Relaxed structures: Zr3Co2Au

In Zr3Co2Au, a fraction x of the Au atoms was replaced by Ag. Every composition used one cell of 12 atoms with 2 of these sites, and the atoms and the lattice relaxed.

Zr3Co2Au (P4/mmm), spin-polarized, relaxed in r2SCAN (our DFT code):
{"group": "P4/mmm", "cell": {"a": 3.193, "c": 10.383}, "sites": [["Au", "1d", 0.5, 0.5, 0.5], ["Co", "2h", 0.5, 0.5, 0.1541], ["Zr", "1a", 0, 0, 0], ["Zr", "2g", 0, 0, 0.3116]]}

Zr3Co2Au (P4/mmm), spin-polarized, relaxed in LDA (our DFT code):
{"group": "P4/mmm", "cell": {"a": 3.083, "c": 10.238}, "sites": [["Au", "1d", 0.5, 0.5, 0.5], ["Co", "2h", 0.5, 0.5, 0.1483], ["Zr", "1a", 0, 0, 0], ["Zr", "2g", 0, 0, 0.3048]]}

Zr6Co4AgAu (I4/mmm), relaxed in PBEsol (VASP):
{"group": "I4/mmm", "cell": {"a": 4.411, "c": 20.587}, "sites": [["Ag", "2b", 0, 0, 0.5], ["Au", "2a", 0, 0, 0], ["Co", "4e", 0, 0, 0.1769], ["Co", "4e", 0, 0, 0.3266], ["Zr", "4d", 0, 0.5, 0.25], ["Zr", "8g", 0, 0.5, 0.098]]}

Zr6Co4AgAu (I4/mmm), relaxed in LDA (our DFT code):
{"group": "I4/mmm", "cell": {"a": 4.358, "c": 20.505}, "sites": [["Ag", "2b", 0, 0, 0.5], ["Au", "2a", 0, 0, 0], ["Co", "4e", 0, 0, 0.1774], ["Co", "4e", 0, 0, 0.3261], ["Zr", "4d", 0, 0.5, 0.25], ["Zr", "8g", 0, 0.5, 0.0982]]}

Zr3Co2Ag (P4/mmm), relaxed in r2SCAN (our DFT code) (doubtful):
{"group": "P4/mmm", "cell": {"a": 3.151, "c": 10.408}, "sites": [["Ag", "1d", 0.5, 0.5, 0.5], ["Co", "2h", 0.5, 0.5, 0.1492], ["Zr", "1a", 0, 0, 0], ["Zr", "2g", 0, 0, 0.302]]}

Zr3Co2Ag (P4/mmm), relaxed in PBEsol (VASP):
{"group": "P4/mmm", "cell": {"a": 3.117, "c": 10.339}, "sites": [["Ag", "1d", 0.5, 0.5, 0.5], ["Co", "2h", 0.5, 0.5, 0.1493], ["Zr", "1a", 0, 0, 0], ["Zr", "2g", 0, 0, 0.3019]]}

Zr3Co2Ag (P4/mmm), relaxed in LDA (our DFT code):
{"group": "P4/mmm", "cell": {"a": 3.082, "c": 10.276}, "sites": [["Ag", "1d", 0.5, 0.5, 0.5], ["Co", "2h", 0.5, 0.5, 0.1487], ["Zr", "1a", 0, 0, 0], ["Zr", "2g", 0, 0, 0.3019]]}
